Relaxed structures: Y2CoCuO6

In Y2CoCuO6, every Cu atom was replaced by Ag or Au. Each began in the structure of Y2CoCuO6, and the atoms and the lattice relaxed within its symmetry.

Y2CoCuO6 (R-3), spin-polarized, relaxed in r2SCAN (VASP):
{"group": "R-3", "cell": {"a": 5.401, "c": 12.484}, "sites": [["Co", "3b", 0, 0, 0.5], ["Cu", "3a", 0, 0, 0], ["O", "18f", 0.0115, 0.4166, 0.2503], ["Y", "6c", 0, 0, 0.2542]]}

Y2CoCuO6 (R-3), spin-polarized, relaxed in PBEsol (Quantum ESPRESSO):
{"group": "R-3", "cell": {"a": 5.4, "c": 12.327}, "sites": [["Co", "3b", 0, 0, 0.5], ["Cu", "3a", 0, 0, 0], ["O", "18f", 0.0175, 0.418, 0.2509], ["Y", "6c", 0, 0, 0.256]]}

Y2CoAgO6 (R-3), spin-polarized, unstable to distortion according to a learned potential, relaxed in PBEsol (Quantum ESPRESSO):
{"group": "R-3", "cell": {"a": 5.629, "c": 12.686}, "sites": [["Ag", "3a", 0, 0, 0], ["Co", "3b", 0, 0, 0.5], ["O", "18f", 0.0325, 0.2849, 0.5855], ["Y", "6c", 0, 0, 0.2694]]}

Y2CoAuO6 (R-3), spin-polarized, unstable to distortion according to a learned potential, relaxed in PBEsol (Quantum ESPRESSO):
{"group": "R-3", "cell": {"a": 5.654, "c": 12.64}, "sites": [["Au", "3a", 0, 0, 0], ["Co", "3b", 0, 0, 0.5], ["O", "18f", 0.032, 0.2864, 0.5862], ["Y", "6c", 0, 0, 0.2693]]}

Y2CoAgO6 (R-3), held on the lattice of Y2CoCuO6, spin-polarized, relaxed in r2SCAN (VASP):
{"group": "R-3", "cell": {"a": 5.4, "c": 12.483}, "sites": [["Ag", "3a", 0, 0, 0], ["Co", "3b", 0, 0, 0.5], ["O", "18f", 0.0319, 0.4138, 0.25], ["Y", "6c", 0, 0, 0.2598]]}

Y2CoAgO6 (R-3), held on the lattice of Y2CoCuO6, spin-polarized, relaxed in PBEsol (Quantum ESPRESSO):
{"group": "R-3", "cell": {"a": 5.4, "c": 12.328}, "sites": [["Ag", "3a", 0, 0, 0], ["Co", "3b", 0, 0, 0.5], ["O", "18f", 0.0367, 0.4144, 0.2505], ["Y", "6c", 0, 0, 0.2606]]}
